Relaxed structures: In4AsSb3

One point defect at a time was put into In4AsSb3: As vacancy; H interstitial. The perfect cell has 32 atoms. Its lattice was held, and the atoms relaxed.

A neutral As vacancy in In4AsSb3 (Pmm2), 32-atom cell, relaxed in r2SCAN:
{"group": "C2", "cell": {"a": 18.233, "b": 12.864, "c": 12.907, "beta": 134.94}, "sites": [["As", "2b", 0, 0.3756, 0.5], ["As", "4c", 0.2494, 0.3775, 0.5088], ["In", "4c", 0.0831, 0.964, 0.7112], ["In", "4c", 0.1013, 0.7887, 0.4614], ["In", "4c", 0.1166, 0.5022, 0.7339], ["In", "4c", 0.1233, 0.2567, 0.501], ["In", "4c", 0.1331, 0.2494, 0.0089], ["In", "4c", 0.1346, 0.7371, 0.0174], ["In", "4c", 0.1378, 0.005, 0.2603], ["In", "4c", 0.1388, 0.4943, 0.2679], ["Sb", "2a", 0, 0.3758, 0], ["Sb", "2a", 0, 0.8738, 0], ["Sb", "4c", 0.0032, 0.625, 0.2485], ["Sb", "4c", 0.0035, 0.1273, 0.2501], ["Sb", "4c", 0.225, 0.1056, 0.7292], ["Sb", "4c", 0.2282, 0.6445, 0.7185], ["Sb", "4c", 0.2472, 0.8773, 0.0032]]}

A neutral As vacancy in In4AsSb3 (Pmm2), 32-atom cell, relaxed in PBEsol:
{"group": "C2", "cell": {"a": 18.145, "b": 12.782, "c": 12.845, "beta": 134.93}, "sites": [["As", "2b", 0, 0.3752, 0.5], ["As", "4c", 0.2499, 0.3769, 0.5088], ["In", "4c", 0.0793, 0.961, 0.7045], ["In", "4c", 0.0999, 0.7907, 0.462], ["In", "4c", 0.117, 0.5023, 0.7343], ["In", "4c", 0.1237, 0.2563, 0.5014], ["In", "4c", 0.1336, 0.2496, 0.0091], ["In", "4c", 0.1352, 0.7369, 0.0172], ["In", "4c", 0.1375, 0.0054, 0.2604], ["In", "4c", 0.1391, 0.4948, 0.2681], ["Sb", "2a", 0, 0.3758, 0], ["Sb", "2a", 0, 0.8736, 0], ["Sb", "4c", 0.0023, 0.1268, 0.2499], ["Sb", "4c", 0.0039, 0.6255, 0.25], ["Sb", "4c", 0.2238, 0.1044, 0.7294], ["Sb", "4c", 0.2277, 0.6453, 0.7171], ["Sb", "4c", 0.2459, 0.8791, 0.0008]]}

A neutral H interstitial in In4AsSb3 (Pmm2), 32-atom cell, relaxed in r2SCAN:
33
Lattice="-9.1166 0 -6.4321 9.1166 0 -6.4321 0 -9.137 -6.4321" pbc="T T T"
As 0 -9.075 -17.632
Sb -2.294 -6.947 -14.454
Sb 2.294 -6.946 -14.454
In -0.001 -1.836 -13.007
In 0 -7.138 -12.843
In -4.559 -7.007 -12.775
In 4.559 -7.008 -12.775
H -0.001 -3.552 -12.022
Sb -4.576 -4.597 -11.255
Sb 4.576 -4.597 -11.255
Sb 0 -4.998 -10.97
In -2.3 -0.016 -9.79
In 2.301 -0.016 -9.789
In -6.849 -4.603 -9.582
In 6.849 -4.603 -9.582
In -2.386 -4.61 -9.5
In 2.386 -4.61 -9.501
Sb -6.784 -2.237 -8.058
Sb 6.784 -2.237 -8.059
Sb -2.291 -6.976 -8.002
Sb 2.291 -6.975 -8.003
Sb -2.272 -2.23 -8.025
Sb 2.272 -2.23 -8.025
In 0 -6.942 -6.357
In 0 -2.224 -6.357
In -4.541 -2.186 -6.347
In 4.542 -2.186 -6.346
Sb 0 -4.583 -4.803
As 0 -0.087 -4.791
As -4.558 -0.027 -4.804
As 4.558 -0.028 -4.804
In -2.29 -0.021 -3.372
In 2.29 -0.022 -3.371

A neutral H interstitial in In4AsSb3 (Pmm2), 32-atom cell, relaxed in PBEsol:
33
Lattice="-9.0724 0 -6.3911 9.0724 0 -6.3911 0 -9.0931 -6.3911" pbc="T T T"
As 0 -9.031 -17.51
Sb -2.284 -6.912 -14.359
Sb 2.284 -6.912 -14.359
In 0 -1.815 -12.933
In 0 -7.108 -12.759
In -4.539 -6.975 -12.694
In 4.538 -6.975 -12.694
H -0.002 -3.556 -11.987
Sb -4.559 -4.577 -11.186
Sb 4.559 -4.576 -11.186
Sb 0 -4.979 -10.896
In -2.292 -0.014 -9.724
In 2.292 -0.014 -9.724
In -6.817 -4.582 -9.519
In 6.818 -4.582 -9.519
In -2.379 -4.58 -9.442
In 2.379 -4.58 -9.443
Sb -2.277 -6.937 -7.954
Sb 2.277 -6.937 -7.954
Sb -6.745 -2.227 -8.006
Sb -2.261 -2.215 -7.971
Sb 2.261 -2.215 -7.971
Sb 6.745 -2.227 -8.006
In 0 -6.914 -6.318
In -4.516 -2.175 -6.3
In 0 -2.219 -6.316
In 4.517 -2.175 -6.3
Sb 0 -4.567 -4.774
As 0 -0.092 -4.757
As -4.533 -0.026 -4.768
As 4.533 -0.026 -4.768
In -2.275 -0.019 -3.347
In 2.275 -0.019 -3.346
